Relaxed structures: Ru3Ni

In Ru3Ni, every Ru atom was replaced by Cu, Rh or Ir. Each began in the structure of Ru3Ni, and the atoms and the lattice relaxed within its symmetry.

Ru3Ni (P-6m2), relaxed in PBEsol (VASP):
{"group": "P-6m2", "cell": {"a": 2.665, "c": 8.287}, "sites": [["Ni", "1a", 0, 0, 0], ["Ru", "1b", 0, 0, 0.5], ["Ru", "2h", "1/3", "2/3", 0.2473]]}

Ru3Ni (P-6m2), relaxed in LDA (ABINIT):
{"group": "P-6m2", "cell": {"a": 2.65, "c": 8.222}, "sites": [["Ni", "1a", 0, 0, 0], ["Ru", "1b", 0, 0, 0.5], ["Ru", "2h", "1/3", "2/3", 0.2464]]}

Cu3Ni (P-6m2), relaxed in PBEsol (VASP):
{"group": "P-6m2", "cell": {"a": 2.489, "c": 8.245}, "sites": [["Cu", "1b", 0, 0, 0.5], ["Cu", "2h", "1/3", "2/3", 0.2465], ["Ni", "1a", 0, 0, 0]]}

Cu3Ni (P-6m2), relaxed in LDA (ABINIT):
{"group": "P-6m2", "cell": {"a": 2.456, "c": 8.133}, "sites": [["Cu", "1b", 0, 0, 0.5], ["Cu", "2h", "1/3", "2/3", 0.2469], ["Ni", "1a", 0, 0, 0]]}

Rh3Ni (P-6m2), relaxed in LDA (ABINIT):
{"group": "P-6m2", "cell": {"a": 2.645, "c": 8.319}, "sites": [["Ni", "1a", 0, 0, 0], ["Rh", "1b", 0, 0, 0.5], ["Rh", "2h", "1/3", "2/3", 0.2407]]}

Rh3Ni (P-6m2), relaxed in r2SCAN (VASP):
{"group": "P-6m2", "cell": {"a": 2.684, "c": 8.401}, "sites": [["Ni", "1a", 0, 0, 0], ["Rh", "1b", 0, 0, 0.5], ["Rh", "2h", "1/3", "2/3", 0.2405]]}

Ir3Ni (P-6m2), relaxed in PBEsol (VASP):
{"group": "P-6m2", "cell": {"a": 2.696, "c": 8.479}, "sites": [["Ir", "1b", 0, 0, 0.5], ["Ir", "2h", "1/3", "2/3", 0.2401], ["Ni", "1a", 0, 0, 0]]}

Ir3Ni (P-6m2), relaxed in LDA (ABINIT):
{"group": "P-6m2", "cell": {"a": 2.678, "c": 8.406}, "sites": [["Ir", "1b", 0, 0, 0.5], ["Ir", "2h", "1/3", "2/3", 0.2397], ["Ni", "1a", 0, 0, 0]]}

Cu3Ni (P-6m2), held on the lattice of Ru3Ni, relaxed in PBEsol (VASP):
{"group": "P-6m2", "cell": {"a": 2.665, "c": 8.287}, "sites": [["Cu", "1b", 0, 0, 0.5], ["Cu", "2h", "1/3", "2/3", 0.2452], ["Ni", "1a", 0, 0, 0]]}

Cu3Ni (P-6m2), held on the lattice of Ru3Ni, relaxed in LDA (ABINIT):
{"group": "P-6m2", "cell": {"a": 2.649, "c": 8.223}, "sites": [["Cu", "1b", 0, 0, 0.5], ["Cu", "2h", "1/3", "2/3", 0.2453], ["Ni", "1a", 0, 0, 0]]}
